Relaxed structures: Cu2HgSiS4

In Cu2HgSiS4, every Hg atom was replaced by Zn or Cd. Each began in the structure of Cu2HgSiS4, and the atoms and the lattice relaxed within its symmetry.

Cu2HgSiS4 (I-42m), relaxed in PBEsol (GPAW):
{"group": "I-42m", "cell": {"a": 5.433, "c": 10.265}, "sites": [["Cu", "4d", 0, 0.5, 0.25], ["Hg", "2a", 0, 0, 0], ["S", "8i", 0.2185, 0.2185, 0.6321], ["Si", "2b", 0, 0, 0.5]]}

Cu2HgSiS4 (I-42m), relaxed in BLYP (Quantum ESPRESSO):
{"group": "I-42m", "cell": {"a": 5.639, "c": 10.613}, "sites": [["Cu", "4d", 0, 0.5, 0.25], ["Hg", "2a", 0, 0, 0], ["S", "8i", 0.2144, 0.2144, 0.6298], ["Si", "2b", 0, 0, 0.5]]}

Cu2ZnSiS4 (I-42m), relaxed in r2SCAN (VASP):
{"group": "I-42m", "cell": {"a": 5.223, "c": 10.486}, "sites": [["Cu", "4d", 0, 0.5, 0.25], ["S", "8i", 0.2331, 0.2331, 0.6227], ["Si", "2b", 0, 0, 0.5], ["Zn", "2a", 0, 0, 0]]}

Cu2ZnSiS4 (I-42m), relaxed in PBEsol (GPAW):
{"group": "I-42m", "cell": {"a": 5.207, "c": 10.427}, "sites": [["Cu", "4d", 0, 0.5, 0.25], ["S", "8i", 0.2351, 0.2351, 0.624], ["Si", "2b", 0, 0, 0.5], ["Zn", "2a", 0, 0, 0]]}

Cu2ZnSiS4 (I-42m), relaxed in HSE06 (VASP):
{"group": "I-42m", "cell": {"a": 5.247, "c": 10.605}, "sites": [["Cu", "4d", 0, 0.5, 0.25], ["S", "8i", 0.2313, 0.2313, 0.6208], ["Si", "2b", 0, 0, 0.5], ["Zn", "2a", 0, 0, 0]]}

Cu2CdSiS4 (I-42m), relaxed in PBEsol (GPAW):
{"group": "I-42m", "cell": {"a": 5.411, "c": 10.251}, "sites": [["Cd", "2a", 0, 0, 0], ["Cu", "4d", 0, 0.5, 0.25], ["S", "8i", 0.2209, 0.2209, 0.6306], ["Si", "2b", 0, 0, 0.5]]}

Cu2CdSiS4 (I-42m), relaxed in BLYP (Quantum ESPRESSO):
{"group": "I-42m", "cell": {"a": 5.595, "c": 10.643}, "sites": [["Cd", "2a", 0, 0, 0], ["Cu", "4d", 0, 0.5, 0.25], ["S", "8i", 0.2176, 0.2176, 0.6278], ["Si", "2b", 0, 0, 0.5]]}
